Computed properties of CaRh4P3 (P4/mmm)

The starting structure is a calculated one from the Alexandria database (agm006094426).

Method
Structure relaxed by r2SCAN in a DFT program. Relaxed separately: PBEsol.

Computing times, on virtual CPUs of a shared AMD EPYC server
Method | k-points | One run
r2SCAN | 10×10×5 | 52 s on 1 CPU
PBEsol | 10×10×5 | 30 s on 1 CPU
r2SCAN+SOC | 10×10×5 | 59 s on 2 CPUs
HSE06 | 8×8×4 | 66 s on 4 CPUs
PBEsol+DMFT (w2dynamics) | 10×10×4 | not given
One run is the wall time to compute the 8-atom cell from scratch, at fixed geometry with those k-points, plus any analysis of its bands, orbitals and charges, which differs between methods. DMFT's k-points and times are for primitive cells, which can have fewer atoms, and one run covers its bands and all the iterations of its loop.

The formation energy's elemental references include orthorhombic P. The resistivity is only the part that phonons cause in a perfect, ordered crystal, by the Boltzmann equation with harmonic phonons and no thermal expansion. In tests, half of 74 compounds measured 1.1 to 2 times r2SCAN's value, or 1.2 to 2.1 times PBEsol's, in part from their defects. A quarter measured more, carbides often several times as much, and a few about a third less than was computed. The mean over directions is the inverse of the mean conductivity, and is near a polycrystal's value.

Structure
data_CaRh4P3
_symmetry_space_group_name_H-M 'P4/mmm'
_symmetry_Int_Tables_number 123
_cell_length_a 3.964
_cell_length_b 3.964
_cell_length_c 7.616
_cell_angle_alpha 90
_cell_angle_beta 90
_cell_angle_gamma 90
loop_
_atom_site_label
_atom_site_fract_x
_atom_site_fract_y
_atom_site_fract_z
P1 0 0 0.5
P2 0.5 0.5 0.1532
Ca1 0 0 0
Rh1 0 0.5 0.3167

Properties
Formation energy (eV/atom): r2SCAN gives −0.999, PBEsol gives −0.976
Volume per atom (Å³): r2SCAN gives 14.96, PBEsol gives 14.71
Resistivity from phonons at 300 K (mean over directions), in μΩ cm: r2SCAN gives 21.1, PBEsol gives 18.1
Bulk modulus (GPa): PBEsol gives 178

It has no band gap in r2SCAN, and the states at the Fermi level are mainly Rh d. It has none in HSE06 either. Dynamical mean-field theory (PBEsol+DMFT in w2dynamics; U = 4.5 eV and J = 0.67 eV on Rh d; a static U of 2 eV on P p) describes the paramagnet at 600 K. Such results depend on U and J, and some true Mott insulators stay metals. The paramagnet is a Fermi liquid. It has a mass enhancement of 1.1 and no large unscreened d moment.

Stability
At 0 K, r2SCAN finds no imaginary vibration in a supercell of 144 atoms.